Relaxed structures: RbNa4I5

One point defect at a time was put into RbNa4I5: I-on-Na antisite (site 1 of 2); I vacancy (next to 4 Na and 2 Rb); Na interstitial. The perfect cell has 30 atoms. Its lattice was held, and the atoms relaxed.

RbNa4I5 (C2/m), relaxed in r2SCAN:
{"group": "C2/m", "cell": {"a": 15.611, "b": 4.674, "c": 11.656, "beta": 119.49}, "sites": [["I", "2c", 0, 0, 0.5], ["I", "4i", 0.1116, 0.5, 0.8834], ["I", "4i", 0.2075, 0, 0.3185], ["Na", "4i", 0.095, 0.5, 0.4005], ["Na", "4i", 0.2006, 0, 0.7877], ["Rb", "2a", 0, 0, 0]]}

A neutral I-on-Na antisite (site 1 of 2) in RbNa4I5 (C2/m), 30-atom cell, relaxed in r2SCAN:
30
Lattice="7.8055 -7.0115 -0.0053 7.8055 7.0115 -0.0053 -5.731 0 10.1501" pbc="T T T"
Rb 7.783 -2.337 0.017
Rb 15.432 -0.054 0.037
Rb 7.627 2.391 0.043
I 5.31 -4.648 1.153
I 5.31 -0.026 1.153
I 5.352 4.674 1.511
Na 3.348 -2.337 2.133
Na 11.166 0.009 2.075
Na 3.361 2.328 2.08
I 9.173 2.325 3.247
I 9.149 -2.337 3.282
I 1.368 0.012 3.253
Na 6.919 -4.683 3.941
Na 6.919 0.009 3.941
Na 7.014 4.674 4.126
I 4.921 -2.337 4.869
I 4.901 -6.933 5.115
I 4.901 2.259 5.115
Na 3.205 4.674 5.888
Na 3.087 -4.486 6.121
Na 3.087 -0.188 6.121
I 8.345 0.57 6.927
I 0.539 1.767 6.932
I 0.585 -2.337 6.959
I 8.204 -2.337 7.267
Na -1.642 -0.071 8.207
Na 6.163 2.408 8.202
I 4.326 4.674 9.029
I 4.373 -4.718 9.057
I 4.373 0.044 9.057

A neutral I-on-Na antisite (site 1 of 2) in RbNa4I5 (C2/m), 30-atom cell, relaxed in PBEsol:
30
Lattice="7.7217 -6.9446 -0.0029 7.7217 6.9446 -0.0029 -5.6665 0 10.015" pbc="T T T"
Rb 7.698 -2.315 0.023
Rb 15.261 -0.037 0.046
Rb 7.539 2.352 0.049
I 5.244 -4.596 1.131
I 5.244 -0.034 1.131
I 5.294 4.63 1.47
Na 3.29 -2.315 2.102
Na 11.043 0.01 2.057
Na 3.322 2.305 2.06
I 9.059 -2.315 3.245
I 1.355 0.014 3.228
I 9.077 2.301 3.225
Na 6.86 -4.633 3.882
Na 6.86 0.004 3.882
Na 6.933 4.63 4.063
I 4.888 -2.315 4.796
I 4.865 -6.863 5.041
I 4.865 2.233 5.041
Na 3.178 4.63 5.825
Na 3.067 -4.44 6.05
Na 3.067 -0.19 6.05
I 8.256 0.573 6.826
I 0.534 1.741 6.829
I 0.579 -2.315 6.869
I 8.107 -2.315 7.165
Na -1.624 -0.081 8.1
Na 6.097 2.396 8.097
I 4.253 4.63 8.925
I 4.33 -4.669 8.951
I 4.33 0.04 8.951

A neutral I vacancy (next to 4 Na and 2 Rb) in RbNa4I5 (C2/m), 30-atom cell, spin-polarized, relaxed in r2SCAN:
29
Lattice="7.8055 -7.0115 -0.0053 7.8055 7.0115 -0.0053 -5.731 0 10.1501" pbc="T T T"
Rb 0.002 0 0.007
Rb 7.694 -2.223 0.053
Rb 7.694 2.223 0.053
I 5.4 -4.671 1.185
I 5.4 4.671 1.185
Na 3.527 -2.259 2.11
Na 11.241 0 2.124
Na 3.527 2.259 2.11
I 9.251 -2.365 3.217
I 1.462 0 3.22
I 9.251 2.365 3.217
Na 7.014 -4.664 4.051
Na 7.02 0 4.057
Na 7.014 4.664 4.051
I 12.74 0 5.043
I 4.956 -2.333 5.068
I 4.956 2.333 5.068
Na 2.887 -4.657 6.084
Na 2.899 0 6.088
Na 2.887 4.657 6.084
I 0.654 -2.33 6.919
I 8.477 0 6.912
I 0.654 2.33 6.919
Na -1.463 0 7.907
Na 6.424 -2.333 7.997
Na 6.424 2.333 7.997
I 4.467 -4.644 9.004
I 4.481 0 8.97
I 4.467 4.644 9.004

A neutral I vacancy (next to 4 Na and 2 Rb) in RbNa4I5 (C2/m), 30-atom cell, spin-polarized, relaxed in PBEsol:
29
Lattice="7.7217 -6.9446 -0.0029 7.7217 6.9446 -0.0029 -5.6665 0 10.015" pbc="T T T"
Rb 7.638 -2.233 0.036
Rb -0.001 0 0.012
Rb 7.638 2.233 0.036
I 5.334 -4.622 1.153
I 5.334 4.622 1.153
Na 3.443 -2.269 2.096
Na 11.102 0 2.091
Na 3.443 2.269 2.096
I 9.133 -2.333 3.185
I 1.442 0 3.184
I 9.133 2.333 3.185
Na 6.929 -4.623 3.986
Na 6.954 0 4.021
Na 6.929 4.623 3.986
I 4.901 -2.306 4.995
I 12.597 0 4.965
I 4.901 2.306 4.995
Na 2.866 -4.617 6.021
Na 2.87 0 6.024
Na 2.866 4.617 6.021
I 0.656 -2.309 6.819
I 8.4 0 6.828
I 0.656 2.309 6.819
Na -1.42 0 7.788
Na 6.374 -2.311 7.896
Na 6.374 2.311 7.896
I 4.445 -4.614 8.907
I 4.438 0 8.864
I 4.445 4.614 8.907

A neutral Na interstitial in RbNa4I5 (C2/m), 30-atom cell, relaxed in r2SCAN:
31
Lattice="7.8055 -7.0115 -0.0053 7.8055 7.0115 -0.0053 -5.731 0 10.1501" pbc="T T T"
Rb 15.358 0 0.226
I 5.21 -4.609 1.138
I 5.21 4.609 1.138
I 5.454 0 1.244
Na 11.088 0 2.018
Na 3.392 -2.267 2.176
Na 3.392 2.267 2.176
I 9.071 -2.363 3.122
I 9.071 2.363 3.122
I 1.41 0 3.275
Na 6.891 -4.64 3.991
Na 6.891 4.64 3.991
Na 7 0 4.069
I 12.743 0 4.753
I 4.914 -2.279 5.072
I 4.914 2.279 5.072
Na 2.652 -4.24 5.816
Na 2.652 4.24 5.816
Na 2.827 0 6.102
I 0.494 -2.259 6.88
I 0.494 2.259 6.88
I 8.269 0 7.004
Na 11.279 0 7.309
Na 6.318 -2.361 8.03
Na 6.318 2.361 8.03
Na -1.12 0 8.345
I 4.338 0 8.966
I 4.462 -4.77 9.09
I 4.462 4.77 9.09
Rb 1.981 -2.417 10.059
Rb 1.981 2.417 10.059

A neutral Na interstitial in RbNa4I5 (C2/m), 30-atom cell, relaxed in PBEsol:
31
Lattice="7.7217 -6.9446 -0.0029 7.7217 6.9446 -0.0029 -5.6665 0 10.015" pbc="T T T"
Rb 15.183 0 0.246
I 5.148 -4.557 1.112
I 5.148 4.557 1.112
I 5.385 0 1.227
Na 10.954 0 1.977
Na 3.34 -2.24 2.16
Na 3.34 2.24 2.16
I 8.978 -2.34 3.075
I 8.978 2.34 3.075
I 1.378 0 3.254
Na 6.818 -4.583 3.921
Na 6.818 4.583 3.921
Na 6.943 0 4.004
I 12.61 0 4.676
I 4.879 -2.246 5.007
I 4.879 2.246 5.007
Na 2.65 -4.213 5.752
Na 2.65 4.213 5.752
Na 2.803 0 6.04
I 0.488 -2.243 6.78
I 0.488 2.243 6.78
I 8.187 0 6.915
Na 11.168 0 7.227
Na 6.264 -2.342 7.931
Na 6.264 2.342 7.931
Na -1.111 0 8.217
I 4.298 0 8.859
I 4.407 -4.712 8.993
I 4.407 4.712 8.993
Rb 1.951 -2.383 9.923
Rb 1.951 2.383 9.923
